Relaxed structures: VCoSi

In VCoSi, every V atom was replaced by Nb or Ta. Each began in the structure of VCoSi, and the atoms and the lattice relaxed within its symmetry.

VCoSi (F-43m), relaxed in r2SCAN (our DFT code):
{"group": "F-43m", "cell": {"a": 5.381}, "sites": [["Co", "4c", 0.25, 0.25, 0.25], ["Si", "4b", 0, 0, 0.5], ["V", "4a", 0, 0, 0]]}

VCoSi (F-43m), relaxed in AM05 (Quantum ESPRESSO):
{"group": "F-43m", "cell": {"a": 5.354}, "sites": [["Co", "4c", 0.25, 0.25, 0.25], ["Si", "4b", 0, 0, 0.5], ["V", "4a", 0, 0, 0]]}

VCoSi (F-43m), relaxed in MS2 (GPAW):
{"group": "F-43m", "cell": {"a": 5.387}, "sites": [["Co", "4c", 0.25, 0.25, 0.25], ["Si", "4b", 0, 0, 0.5], ["V", "4a", 0, 0, 0]]}

NbCoSi (F-43m), relaxed in r2SCAN (our DFT code):
{"group": "F-43m", "cell": {"a": 5.599}, "sites": [["Co", "4c", 0.25, 0.25, 0.25], ["Nb", "4a", 0, 0, 0], ["Si", "4b", 0, 0, 0.5]]}

NbCoSi (F-43m), relaxed in AM05 (Quantum ESPRESSO):
{"group": "F-43m", "cell": {"a": 5.565}, "sites": [["Co", "4c", 0.25, 0.25, 0.25], ["Nb", "4a", 0, 0, 0], ["Si", "4b", 0, 0, 0.5]]}

NbCoSi (F-43m), relaxed in MS2 (GPAW):
{"group": "F-43m", "cell": {"a": 5.586}, "sites": [["Co", "4c", 0.25, 0.25, 0.25], ["Nb", "4a", 0, 0, 0], ["Si", "4b", 0, 0, 0.5]]}

TaCoSi (F-43m), relaxed in PBEsol (GPAW):
{"group": "F-43m", "cell": {"a": 5.583}, "sites": [["Co", "4c", 0.25, 0.25, 0.25], ["Si", "4b", 0, 0, 0.5], ["Ta", "4a", 0, 0, 0]]}

TaCoSi (F-43m), relaxed in AM05 (Quantum ESPRESSO):
{"group": "F-43m", "cell": {"a": 5.568}, "sites": [["Co", "4c", 0.25, 0.25, 0.25], ["Si", "4b", 0, 0, 0.5], ["Ta", "4a", 0, 0, 0]]}

TaCoSi (F-43m), relaxed in MS2 (GPAW):
{"group": "F-43m", "cell": {"a": 5.58}, "sites": [["Co", "4c", 0.25, 0.25, 0.25], ["Si", "4b", 0, 0, 0.5], ["Ta", "4a", 0, 0, 0]]}

NbCoSi (F-43m), held on the lattice of VCoSi, spin-polarized, relaxed in r2SCAN (our DFT code):
{"group": "F-43m", "cell": {"a": 5.381}, "sites": [["Co", "4c", 0.25, 0.25, 0.25], ["Nb", "4a", 0, 0, 0], ["Si", "4b", 0, 0, 0.5]]}

NbCoSi (F-43m), held on the lattice of VCoSi, spin-polarized, relaxed in PBEsol (GPAW):
{"group": "F-43m", "cell": {"a": 5.375}, "sites": [["Co", "4c", 0.25, 0.25, 0.25], ["Nb", "4a", 0, 0, 0], ["Si", "4b", 0, 0, 0.5]]}

NbCoSi (F-43m), held on the lattice of VCoSi, spin-polarized, relaxed in AM05 (Quantum ESPRESSO):
{"group": "F-43m", "cell": {"a": 5.354}, "sites": [["Co", "4c", 0.25, 0.25, 0.25], ["Nb", "4a", 0, 0, 0], ["Si", "4b", 0, 0, 0.5]]}

NbCoSi (F-43m), held on the lattice of VCoSi, spin-polarized, relaxed in MS2 (GPAW):
{"group": "F-43m", "cell": {"a": 5.387}, "sites": [["Co", "4c", 0.25, 0.25, 0.25], ["Nb", "4a", 0, 0, 0], ["Si", "4b", 0, 0, 0.5]]}
